Relaxed structures: Sr2LaTe3

Films of Sr2LaTe3 were cut with (10-10) or (11-20) faces. Each has the bulk's composition, and bare surfaces. Indices refer to the conventional cell of the ordered crystal (P-3m1). On the cubic axes of the simpler crystal in which Sr and La aren't told apart, (10-10) is of the type {211} and (11-20) is of the type {110}. The in-plane lattice was held at the bulk's, and all atoms relaxed.

Sr2LaTe3 (P-3m1), relaxed in PBEsol:
{"group": "P-3m1", "cell": {"a": 4.579, "c": 11.414}, "sites": [["La", "1a", 0, 0, 0], ["Sr", "2d", "1/3", "2/3", 0.332], ["Te", "1b", 0, 0, 0.5], ["Te", "2d", "1/3", "2/3", 0.8375]]}

The (10-10) surface of Sr2LaTe3 (P-3m1), 11.9 Å film, relaxed in r2SCAN:
18
Lattice="4.6541 0 0 0 11.5875 0 0 0 23.5757" pbc="T T F"
Te 0 9.913 6.431
Sr 0 3.729 6.549
Te 2.327 5.686 7.634
La 2.327 11.463 7.74
Sr 0 7.703 8.878
Te 0 1.86 9.16
Sr 2.327 3.889 10.445
Te 2.327 9.687 10.433
La 0 0 11.788
Te 0 5.794 11.788
Te 2.327 1.9 13.142
Sr 2.327 7.698 13.131
Te 0 9.727 14.416
Sr 0 3.885 14.698
La 2.327 0.125 15.835
Te 2.327 5.902 15.941
Sr 0 7.859 17.026
Te 0 1.674 17.145

The (10-10) surface of Sr2LaTe3 (P-3m1), 11.9 Å film, relaxed in PBEsol:
18
Lattice="4.5794 0 0 0 11.4136 0 0 0 23.5757" pbc="T T F"
Te 0 9.775 6.511
Sr 0 3.692 6.648
Te 2.29 5.618 7.671
La 2.29 11.279 7.878
Sr 0 7.605 8.957
Te 0 1.843 9.191
Sr 2.29 3.832 10.46
Te 2.29 9.521 10.48
La 0 0 11.788
Te 0 5.707 11.788
Te 2.29 1.892 13.096
Sr 2.29 7.582 13.116
Te 0 9.57 14.384
Sr 0 3.809 14.619
La 2.29 0.135 15.698
Te 2.29 5.796 15.904
Sr 0 7.722 16.928
Te 0 1.639 17.065

The (11-20) surface of Sr2LaTe3 (P-3m1), 9.2 Å film, relaxed in r2SCAN:
24
Lattice="11.5875 0 0 0 8.0611 0 0 0 19.8691" pbc="T T F"
Te 5.794 4.031 6.262
Te 1.795 1.392 6.368
Te 9.792 6.67 6.368
Sr 7.767 1.342 6.626
Sr 3.82 6.719 6.626
La 0 4.031 6.905
Sr 3.872 2.716 8.577
Sr 7.715 5.345 8.577
La 0 0 8.745
Te 5.794 0 8.765
Te 9.62 2.631 8.876
Te 1.968 5.43 8.876
Te 1.968 1.399 10.993
Te 9.62 6.662 10.993
La 0 4.031 11.124
Te 5.794 4.031 11.104
Sr 7.715 1.314 11.292
Sr 3.872 6.747 11.292
La 0 0 12.964
Sr 3.82 2.689 13.244
Sr 7.767 5.372 13.244
Te 9.792 2.639 13.501
Te 1.795 5.422 13.501
Te 5.794 0 13.607

The (11-20) surface of Sr2LaTe3 (P-3m1), 9.2 Å film, relaxed in PBEsol:
24
Lattice="11.4136 0 0 0 7.9317 0 0 0 19.8691" pbc="T T F"
Te 5.707 3.966 6.299
Te 1.764 1.373 6.411
Te 9.65 6.559 6.411
Sr 7.652 1.319 6.671
Sr 3.762 6.613 6.671
La 0 3.966 6.944
Sr 3.817 2.676 8.602
Sr 7.596 5.256 8.602
La 0 0 8.759
Te 5.707 0 8.793
Te 9.477 2.591 8.903
Te 1.937 5.341 8.903
Te 1.937 1.375 10.966
Te 9.477 6.556 10.966
La 0 3.966 11.111
Te 5.707 3.966 11.076
Sr 7.596 1.29 11.267
Sr 3.817 6.642 11.267
La 0 0 12.925
Sr 3.762 2.647 13.198
Sr 7.652 5.285 13.198
Te 9.65 2.593 13.458
Te 1.764 5.338 13.458
Te 5.707 0 13.57
